Relaxed structures: KRbAu2

One point defect at a time was put into KRbAu2: Rb vacancy; Rb-on-K antisite; Au vacancy. The perfect cell has 32 atoms. Its lattice was held, and the atoms relaxed.

KRbAu2 (Fm-3m), relaxed in r2SCAN (VASP):
{"group": "Fm-3m", "cell": {"a": 8.041}, "sites": [["Au", "8c", 0.25, 0.25, 0.25], ["K", "4b", 0, 0, 0.5], ["Rb", "4a", 0, 0, 0]]}

A neutral Rb vacancy in KRbAu2 (Fm-3m), 32-atom cell, relaxed in r2SCAN (VASP):
{"group": "Fm-3m", "cell": {"a": 16.082}, "sites": [["Au", "32f", 0.1255, 0.1255, 0.3745], ["Au", "32f", 0.1293, 0.1293, 0.1293], ["K", "8c", 0.25, 0.25, 0.25], ["K", "24e", 0, 0, 0.2371], ["Rb", "4b", 0, 0, 0.5], ["Rb", "24d", 0, 0.25, 0.25]]}

A neutral Rb vacancy in KRbAu2 (Fm-3m), 32-atom cell, relaxed in PBE (VASP):
{"group": "Fm-3m", "cell": {"a": 16.452}, "sites": [["Au", "32f", 0.1258, 0.1258, 0.3742], ["Au", "32f", 0.1305, 0.1305, 0.1305], ["K", "8c", 0.25, 0.25, 0.25], ["K", "24e", 0, 0, 0.2352], ["Rb", "4b", 0, 0, 0.5], ["Rb", "24d", 0, 0.25, 0.25]]}

A neutral Rb-on-K antisite in KRbAu2 (Fm-3m), 32-atom cell, relaxed in r2SCAN (VASP):
{"group": "Fm-3m", "cell": {"a": 16.082}, "sites": [["Au", "32f", 0.1251, 0.1251, 0.1251], ["Au", "32f", 0.127, 0.127, 0.373], ["K", "4a", 0, 0, 0], ["K", "24d", 0, 0.25, 0.25], ["Rb", "4b", 0, 0, 0.5], ["Rb", "8c", 0.25, 0.25, 0.25], ["Rb", "24e", 0, 0, 0.2502]]}

A neutral Rb-on-K antisite in KRbAu2 (Fm-3m), 32-atom cell, relaxed in PBE (VASP):
{"group": "Fm-3m", "cell": {"a": 16.452}, "sites": [["Au", "32f", 0.125, 0.125, 0.125], ["Au", "32f", 0.1268, 0.1268, 0.3732], ["K", "4a", 0, 0, 0], ["K", "24d", 0, 0.25, 0.25], ["Rb", "4b", 0, 0, 0.5], ["Rb", "8c", 0.25, 0.25, 0.25], ["Rb", "24e", 0, 0, 0.2498]]}

A neutral Au vacancy in KRbAu2 (Fm-3m), 32-atom cell, spin-polarized, relaxed in r2SCAN (VASP):
{"group": "F-43m", "cell": {"a": 16.082}, "sites": [["Au", "4a", 0, 0, 0], ["Au", "4b", 0, 0, 0.5], ["Au", "4c", 0.25, 0.25, 0.25], ["Au", "24f", 0, 0, 0.2499], ["Au", "24g", 0.0045, 0.25, 0.75], ["K", "16e", 0.1202, 0.1202, 0.8798], ["K", "16e", 0.1248, 0.1248, 0.3752], ["Rb", "16e", 0.1231, 0.1231, 0.6231], ["Rb", "16e", 0.1258, 0.1258, 0.1258]]}

A neutral Au vacancy in KRbAu2 (Fm-3m), 32-atom cell, spin-polarized, relaxed in PBE (VASP):
{"group": "F-43m", "cell": {"a": 16.452}, "sites": [["Au", "4a", 0, 0, 0], ["Au", "4b", 0, 0, 0.5], ["Au", "4c", 0.25, 0.25, 0.25], ["Au", "24f", 0, 0, 0.2498], ["Au", "24g", 0.0066, 0.25, 0.75], ["K", "16e", 0.1197, 0.1197, 0.8803], ["K", "16e", 0.1247, 0.1247, 0.3753], ["Rb", "16e", 0.1227, 0.1227, 0.6227], ["Rb", "16e", 0.126, 0.126, 0.126]]}
